Relaxed structures: ZrTiN2

A uniaxial stress strained ZrTiN2 along [100]. Positive strain is tensile. Indices refer to the conventional cell of the ordered crystal (C2/m). On the cubic axes of the simpler crystal in which Ti and Zr aren't told apart, [100] is of the type <332>. The atoms and the rest of the lattice relaxed, so that the only stress is the imposed one.

ZrTiN2 (C2/m), -1.5% uniaxial strain along [100], relaxed in r2SCAN (VASP):
{"group": "C2/m", "cell": {"a": 10.228, "b": 3.147, "c": 5.464, "beta": 99.87}, "sites": [["N", "2a", 0, 0, 0], ["N", "2d", 0, 0.5, 0.5], ["N", "4i", 0.2456, 0, 0.7625], ["Ti", "4i", 0.1305, 0.5, 0.8829], ["Zr", "4i", 0.1237, 0, 0.3676]]}

ZrTiN2 (C2/m), -1.5% uniaxial strain along [100], relaxed in PBEsol (VASP):
{"group": "C2/m", "cell": {"a": 10.15, "b": 3.124, "c": 5.419, "beta": 99.9}, "sites": [["N", "2a", 0, 0, 0], ["N", "2d", 0, 0.5, 0.5], ["N", "4i", 0.2454, 0, 0.7645], ["Ti", "4i", 0.129, 0.5, 0.882], ["Zr", "4i", 0.1244, 0, 0.3685]]}

ZrTiN2 (C2/m), -3% uniaxial strain along [100], relaxed in r2SCAN (VASP):
{"group": "C2/m", "cell": {"a": 10.072, "b": 3.16, "c": 5.485, "beta": 99.79}, "sites": [["N", "2a", 0, 0, 0], ["N", "2d", 0, 0.5, 0.5], ["N", "4i", 0.2455, 0, 0.7625], ["Ti", "4i", 0.1302, 0.5, 0.8837], ["Zr", "4i", 0.1237, 0, 0.367]]}

ZrTiN2 (C2/m), -3% uniaxial strain along [100], relaxed in PBEsol (VASP):
{"group": "C2/m", "cell": {"a": 9.995, "b": 3.138, "c": 5.441, "beta": 99.84}, "sites": [["N", "2a", 0, 0, 0], ["N", "2d", 0, 0.5, 0.5], ["N", "4i", 0.2453, 0, 0.7646], ["Ti", "4i", 0.1288, 0.5, 0.8828], ["Zr", "4i", 0.1243, 0, 0.3679]]}

ZrTiN2 (C2/m), -4.5% uniaxial strain along [100], relaxed in r2SCAN (VASP):
{"group": "C2/m", "cell": {"a": 9.917, "b": 3.175, "c": 5.509, "beta": 99.71}, "sites": [["N", "2a", 0, 0, 0], ["N", "2d", 0, 0.5, 0.5], ["N", "4i", 0.2453, 0, 0.7626], ["Ti", "4i", 0.1297, 0.5, 0.8846], ["Zr", "4i", 0.1235, 0, 0.3663]]}

ZrTiN2 (C2/m), -4.5% uniaxial strain along [100], relaxed in PBEsol (VASP):
{"group": "C2/m", "cell": {"a": 9.841, "b": 3.154, "c": 5.464, "beta": 99.77}, "sites": [["N", "2a", 0, 0, 0], ["N", "2d", 0, 0.5, 0.5], ["N", "4i", 0.245, 0, 0.7646], ["Ti", "4i", 0.1283, 0.5, 0.8839], ["Zr", "4i", 0.1242, 0, 0.3672]]}

ZrTiN2 (C2/m), -4.5% uniaxial strain along [100], other dimensions held, relaxed in r2SCAN (VASP):
{"group": "C2/m", "cell": {"a": 9.917, "b": 3.133, "c": 5.437, "beta": 99.53}, "sites": [["N", "2a", 0, 0, 0], ["N", "2d", 0, 0.5, 0.5], ["N", "4i", 0.2449, 0, 0.7636], ["Ti", "4i", 0.1286, 0.5, 0.8835], ["Zr", "4i", 0.1242, 0, 0.3673]]}

ZrTiN2 (C2/m), -4.5% uniaxial strain along [100], other dimensions held, relaxed in PBEsol (VASP):
{"group": "C2/m", "cell": {"a": 9.841, "b": 3.11, "c": 5.391, "beta": 99.53}, "sites": [["N", "2a", 0, 0, 0], ["N", "2d", 0, 0.5, 0.5], ["N", "4i", 0.2446, 0, 0.7656], ["Ti", "4i", 0.1273, 0.5, 0.8827], ["Zr", "4i", 0.1249, 0, 0.3682]]}
